Crystal record: TiSe2Cl2 (P-1)

TiSe2Cl2 was built from ZrSe2Cl2 (P-1) by replacing Zr by Ti.

r2SCAN+D3(BJ): meta-GGA DFT (our DFT code), gave the structure
HSE06+D3: hybrid DFT (VASP), relaxed for itself
rVV10: plane-wave DFT (our DFT code), relaxed for itself

Computing times, on virtual CPUs of a shared Intel Xeon server
Method | k-points | One run
r2SCAN+D3(BJ) (our DFT code) | 5×5×4 | 2.5 min on 1 CPU
rVV10 (our DFT code) | 5×5×4 | 89 s on 1 CPU
GLLB-SC (GPAW) | 5×5×4 | not given
HLE17 (VASP) | 5×5×4 | not given
HSE06+D3 (VASP) | 2×2×2 | not given
HISS+SOC (our DFT code) | 3×3×3 | 6.1 min on 4 CPUs
PBEsol+DMFT (w2dynamics) | 6×6×6 | not given
One run is the wall time to compute the 10-atom cell from scratch, at fixed geometry with those k-points, plus any analysis of its bands, orbitals and charges, which differs between methods. Semilocal runs correct the energies, forces and stresses of HSE06+D3 (VASP) for a coarse k-mesh, and a single run's time leaves them out. DMFT's k-points and times are for primitive cells, which can have fewer atoms, and one run covers its bands and all the iterations of its loop.

HSE06+D3 (VASP): In tests on layered crystals, this functional mostly had a layer's own lattice within 1%, but put the layers 2 to 3% too far apart. The HSE06+D3 k-mesh is coarse, which can put its gap about 0.1 eV off.

The crystal is triclinic (P-1). Its primitive cell in JSON:
{"lattice_angstrom": [[6.325, 0.01, -0.0611], [3.1682, 5.8307, -0.0395], [2.5198, 1.5783, 6.2903]], "species": ["Cl", "Cl", "Cl", "Cl", "Se", "Se", "Se", "Se", "Ti", "Ti"], "fractional": [[0.1692, 0.9907, 0.7765], [0.8308, 0.0093, 0.2235], [0.4026, 0.8721, 0.2243], [0.5974, 0.1279, 0.7757], [0.0932, 0.5877, 0.6751], [0.9068, 0.4123, 0.3249], [0.2574, 0.4658, 0.1249], [0.7426, 0.5342, 0.8751], [0.1435, 0.2112, 0.9996], [0.8565, 0.7888, 0.0004]]}

Property | r2SCAN+D3(BJ) | HSE06+D3 | rVV10
Band gap (eV) | 0.96 | 1.82 | 0.67
Formation energy (eV/atom) | −1.294 | n/a | −1.173
Volume per atom (Å³) | 23.28 | 23.66 | 23.69
Bulk modulus (GPa) | n/a | n/a | 29

In r2SCAN+D3(BJ) the gap is indirect; the valence edge is mainly Se p and Ti d; the conduction edge is mainly Ti d. The machine-learned potential PET-OMAD-S+D3(BJ) disagrees on the volume per atom, giving 20.92 Å³. Dynamical mean-field theory (PBEsol+DMFT in w2dynamics; U = 4.6 eV and J = 0.57 eV on Ti d; a static U of 4 eV on Cl p and 3 eV on Se p) describes the paramagnet at 600 K. Such results depend on U and J, and a gap is typically 0.6 eV off. The paramagnet is an insulator, whose states are 29% Ti d just below the gap and 84% just above. It has a gap of about 0.8 eV and no large unscreened d moment.

At 0 K, r2SCAN+D3(BJ) finds no imaginary vibration at the zone centre.